Computed properties of Ti2PdS6 (P-1)

The starting structure is a calculated one from the Alexandria database (agm002182924).

Method
Structure relaxed by HSE06+D3 in the program VASP. Also run on that structure: MS-B86bl (VASP). Relaxed separately: r2SCAN+D3(BJ) (our DFT code) and the machine-learned potential PET-OMAD-S+D3(BJ).

Computing times, on virtual CPUs of a shared AMD EPYC server
Method | k-points | One run
HSE06+D3 (VASP) | 5×3×2 | not given
r2SCAN+D3(BJ) (our DFT code) | 8×4×3 | 62 s on 1 CPU
r2SCAN+D3(BJ) (our DFT code, second run) | 8×4×3 | 40 s on 1 CPU
MS-B86bl (VASP) | 8×4×3 | not given
HSE12 (our DFT code) | 4×3×2 | 54 s on 1 CPU
PET-OMAD-S+D3(BJ) | n/a | under 1 s on 1 CPU
One run is the wall time to compute the 9-atom cell from scratch, at fixed geometry with those k-points, plus any analysis of its bands, orbitals and charges, which differs between methods. Semilocal runs correct the energies, forces and stresses of HSE06+D3 (VASP) for a coarse k-mesh, and a single run's time leaves them out.

The formation energy's elemental references include the S8 molecule. HSE06+D3 (VASP): In tests on layered crystals, this functional mostly had a layer's own lattice within 1%, but put the layers 2 to 3% too far apart. MS-B86bl is a meta-GGA “made simple”, meant for molecules on metals. MS-B86bl typically makes a semiconductor's gap 0.8 eV too narrow. The HSE06+D3 k-mesh is coarse, which can put its gap about 0.05 eV off.

Structure
Triclinic, P-1 (No. 2), with a = 3.230 Å, b = 5.959 Å, c = 9.650 Å, α = 101.9°, β = 96.9°, γ = 104.4°
S 2i (0.038, 0.836, 0.451), 2i (0.106, 0.302, 0.880), 2i (0.176, 0.231, 0.237)
Ti 2i (0.433, 0.058, 0.727)
Pd 1a (0, 0, 0)

Ti has 7 S at 2.38 to 2.71 Å; Pd has 4 S at 2.31 to 2.34 Å.

Properties
Property | Method and value
Band gap (eV) | HSE06+D3 gives 1.10, r2SCAN+D3(BJ) gives 0.52, MS-B86bl gives 0.46
Formation energy (eV/atom) | r2SCAN+D3(BJ) gives −1.081, PET-OMAD-S+D3(BJ) gives −1.049
Volume per atom (Å³) | HSE06+D3 gives 19.23, r2SCAN+D3(BJ) gives 19.09, PET-OMAD-S+D3(BJ) gives 16.76
Bulk modulus (GPa) | PET-OMAD-S+D3(BJ) gives 56
Harmonic-mean electron mass (m_e) | MS-B86bl gives 0.316

In HSE06+D3 the gap is indirect; the valence edge is mainly S p and Pd d. The hybrid HSE12 in our DFT code disagrees on the band gap, giving 1.42 eV.

Stability
At 0 K, PET-OMAD-S+D3(BJ) finds no imaginary vibration in a supercell of 72 atoms.